Relaxed structures: TiNbO4

A uniaxial stress strained TiNbO4 along [010]. Positive strain is tensile. Indices refer to the conventional cell of the ordered crystal (Pmma). The atoms and the rest of the lattice relaxed, so that the only stress is the imposed one.

TiNbO4 (Pmma), -0.75% uniaxial strain along [010], relaxed in r2SCAN (VASP):
{"group": "Pmma", "cell": {"a": 3.889, "b": 6.102, "c": 9.168}, "sites": [["Nb", "2f", 0.25, 0.5, 0.1448], ["O", "2e", 0.25, 0, 0.5855], ["O", "2f", 0.25, 0.5, 0.9184], ["O", "4k", 0.25, 0.2516, 0.2597], ["Ti", "2e", 0.25, 0, 0.3753]]}

TiNbO4 (Pmma), -0.75% uniaxial strain along [010], relaxed in PBEsol (VASP):
{"group": "Pmma", "cell": {"a": 3.882, "b": 6.085, "c": 9.112}, "sites": [["Nb", "2f", 0.25, 0.5, 0.1445], ["O", "2e", 0.25, 0, 0.5868], ["O", "2f", 0.25, 0.5, 0.9178], ["O", "4k", 0.25, 0.252, 0.2603], ["Ti", "2e", 0.25, 0, 0.3762]]}

TiNbO4 (Pmma), -1.5% uniaxial strain along [010], relaxed in r2SCAN (VASP):
{"group": "Pmma", "cell": {"a": 3.888, "b": 6.056, "c": 9.229}, "sites": [["Nb", "2f", 0.25, 0.5, 0.1439], ["O", "2e", 0.25, 0, 0.585], ["O", "2f", 0.25, 0.5, 0.9187], ["O", "4k", 0.25, 0.2514, 0.2594], ["Ti", "2e", 0.25, 0, 0.3759]]}

TiNbO4 (Pmma), -1.5% uniaxial strain along [010], relaxed in PBEsol (VASP):
{"group": "Pmma", "cell": {"a": 3.879, "b": 6.039, "c": 9.176}, "sites": [["Nb", "2f", 0.25, 0.5, 0.1437], ["O", "2e", 0.25, 0, 0.5862], ["O", "2f", 0.25, 0.5, 0.9182], ["O", "4k", 0.25, 0.2517, 0.2599], ["Ti", "2e", 0.25, 0, 0.3767]]}

TiNbO4 (Pmma), -2.25% uniaxial strain along [010], relaxed in r2SCAN (VASP):
{"group": "Pmma", "cell": {"a": 3.885, "b": 6.009, "c": 9.292}, "sites": [["Nb", "2f", 0.25, 0.5, 0.1431], ["O", "2e", 0.25, 0, 0.5845], ["O", "2f", 0.25, 0.5, 0.9191], ["O", "4k", 0.25, 0.2512, 0.2591], ["Ti", "2e", 0.25, 0, 0.3765]]}

TiNbO4 (Pmma), -2.25% uniaxial strain along [010], relaxed in PBEsol (VASP):
{"group": "Pmma", "cell": {"a": 3.876, "b": 5.993, "c": 9.24}, "sites": [["Nb", "2f", 0.25, 0.5, 0.1429], ["O", "2e", 0.25, 0, 0.5856], ["O", "2f", 0.25, 0.5, 0.9186], ["O", "4k", 0.25, 0.2515, 0.2596], ["Ti", "2e", 0.25, 0, 0.3773]]}

TiNbO4 (Pmma), -2.25% uniaxial strain along [010], other dimensions held, relaxed in r2SCAN (VASP):
{"group": "Pmma", "cell": {"a": 3.891, "b": 6.009, "c": 9.104}, "sites": [["Nb", "2f", 0.25, 0.5, 0.1433], ["O", "2e", 0.25, 0, 0.5874], ["O", "2f", 0.25, 0.5, 0.917], ["O", "4k", 0.25, 0.2515, 0.2603], ["Ti", "2e", 0.25, 0, 0.3772]]}

TiNbO4 (Pmma), -2.25% uniaxial strain along [010], other dimensions held, relaxed in PBEsol (VASP):
{"group": "Pmma", "cell": {"a": 3.884, "b": 5.993, "c": 9.048}, "sites": [["Nb", "2f", 0.25, 0.5, 0.1431], ["O", "2e", 0.25, 0, 0.5891], ["O", "2f", 0.25, 0.5, 0.9163], ["O", "4k", 0.25, 0.2518, 0.261], ["Ti", "2e", 0.25, 0, 0.3783]]}
